K3LaF6 (C2/m)

The starting structure is a calculated one from the Alexandria database (agm002210184).

Method
We optimised the atoms and lattice with plane-wave HSE06, keeping the symmetry. We then ran r2SCAN+SOC and the hybrid HISS+SOC on the result. For comparison we relaxed it with r2SCAN.

Computing times, on virtual CPUs of a shared Intel Xeon server
Method | k-points | One run
HSE06 | 4×4×5 | 84 s on 2 CPUs
r2SCAN | 4×4×5 | 96 s on 1 CPU
r2SCAN+SOC | 4×4×5 | 1.9 min on 1 CPU
HISS+SOC | 3×3×3 | 5.1 min on 2 CPUs
One run is the wall time to compute the 10-atom cell from scratch, at fixed geometry with those k-points, plus any analysis of its bands, orbitals and charges, which differs between methods. Semilocal runs correct the energies, forces and stresses of HISS+SOC for a coarse k-mesh, and a single run's time leaves them out.

HISS is a doubly range-separated hybrid on PBE, with exact exchange only at middle range.

Structure
data_K3LaF6
_symmetry_space_group_name_H-M 'C2/m'
_symmetry_Int_Tables_number 12
_cell_length_a 11.501
_cell_length_b 6.733
_cell_length_c 6.57
_cell_angle_alpha 90
_cell_angle_beta 124.35
_cell_angle_gamma 90
loop_
_atom_site_label
_atom_site_fract_x
_atom_site_fract_y
_atom_site_fract_z
F1 0.2755 0 0.4194
F2 0.4207 0.2369 0.1909
K1 0 0 0
K2 0.751 0 0.211
La1 0 0.5 0.5

La has 6 F at 2.32 to 2.33 Å.

Stability
At 0 K, PBEsol in a DFT program finds it unstable, with imaginary vibration at the zone centre (down to 40i cm⁻¹).

Properties
Property | Method and value
Band gap (eV) | HSE06 gives 7.92, r2SCAN gives 6.74, r2SCAN+SOC gives 6.64, HISS+SOC gives 8.90
Formation energy (eV/atom) | HSE06 gives −3.404, r2SCAN gives −3.508
Volume per atom (Å³) | HSE06 gives 21.00, r2SCAN gives 20.43
Harmonic-mean electron mass (m_e) | r2SCAN gives 0.610, r2SCAN+SOC gives 0.611, HISS+SOC gives 0.615

In HSE06 the gap is nearly direct.